Computed properties of BaSr2Ta3O9 (P4/mmm)

This crystal was modelled from BaSr2Ru3O9 (P4/mmm; itself made from SrRuO3 by substitution) by replacing Ru by Ta.

How was it computed?
VASP relaxed the cell in PBE, with PBE PAW potentials (O, Sr_sv, Ba_sv, Ta_pv), a 520 eV cutoff, Gaussian smearing of 0.1 eV. A copy was also relaxed with the machine-learned potential MACE-MPA-0.

Computing times, on virtual CPUs of a shared server
Method | k-points | One run
PBE (VASP) | 8×8×3 | 1.9 min on 8 CPUs
SCAN (VASP) | 8×8×3 | 5.1 min on 8 CPUs
MACE-MPA-0 | n/a | under 1 s on 1 CPU
One run is the wall time to compute the 15-atom cell from scratch, at fixed geometry with those k-points, plus any analysis of its bands, orbitals and charges, which differs between methods.

The density of states is a broadened average over interpolated bands, and can be 20% or more from the value at the Fermi level itself. The orbitals' densities at the program's own Fermi level add up to more than the PBE density of states. Two such values in three are over 10% too low, and some by half.

Where are the atoms?
data_BaSr2Ta3O9
_symmetry_space_group_name_H-M 'P4/mmm'
_symmetry_Int_Tables_number 123
_cell_length_a 4.081
_cell_length_b 4.081
_cell_length_c 12.296
_cell_angle_alpha 90
_cell_angle_beta 90
_cell_angle_gamma 90
loop_
_atom_site_label
_atom_site_fract_x
_atom_site_fract_y
_atom_site_fract_z
O1 0 0.5 0.3277
O2 0 0 0.165
O3 0 0.5 0
O4 0 0 0.5
Sr1 0.5 0.5 0.1659
Ta1 0 0 0.3303
Ta2 0 0 0
Ba1 0.5 0.5 0.5

What is known of its stability?
At 0 K, MACE-MPA-0 finds it unstable, with imaginary vibration in a supercell of 60 atoms (down to 66i cm⁻¹).

What does the calculation predict?
Property | PBE | MACE-MPA-0
Formation energy (eV/atom) | −2.867 | −3.009
Volume per atom (Å³) | 13.65 | 13.63
Bulk modulus (GPa) | n/a | 175
Density of states within 0.4 eV of E_F (states/eV per atom) | 0.23 | n/a

It has no band gap in PBE, and the states at the Fermi level are mainly Ta d.